Ta7Ni6 (R-3m)

This crystal was modelled from Ta7Co6 (R-3m) by replacing Co by Ni.

VASP relaxed the cell in r2SCAN, with PBE PAW potentials (Ni, Ta_pv), a 500 eV cutoff, Gaussian smearing of 0.1 eV. A copy was also relaxed with the machine-learned potential PET-OMat-S.

Computing times, on virtual CPUs of a shared Intel Xeon server
Method | k-points | One run
r2SCAN (VASP) | 8×8×8 | 4.5 min on 16 CPUs
PET-OMat-S | n/a | under 1 s on 1 CPU
One run is the wall time to compute the 13-atom cell from scratch, at fixed geometry with those k-points, plus any analysis of its bands, orbitals and charges, which differs between methods.

The properties listed below are for a state with no moment on Ni. The density of states is a broadened average over interpolated bands, and can be 20% or more from the value at the Fermi level itself.

{"space_group": "R-3m (No. 166, hexagonal axes)", "abc_angstrom": [4.9, 4.9, 26.812], "angles": [90, 90, 120], "sites": [["Ni", "18h", 0.3397, 0.1698, 0.0782], ["Ta", "3a", 0, 0, 0], ["Ta", "6c", 0, 0, 0.164], ["Ta", "6c", 0, 0, 0.3452], ["Ta", "6c", 0, 0, 0.4507]]}

Method | Formation energy (eV/atom) | Volume per atom (Å³) | Bulk modulus (GPa) | Density of states within 0.4 eV of E_F (states/eV per atom)
r2SCAN | −0.254 | 14.29 | n/a | 0.89
PET-OMat-S | −0.271 | 14.50 | 201 | n/a

It has no band gap in r2SCAN, and the states at the Fermi level are mainly Ni d and Ta d. The force field EAM disagrees on the bulk modulus, giving 150 GPa.

At 0 K, PET-OMat-S finds no imaginary vibration in a supercell of 52 atoms.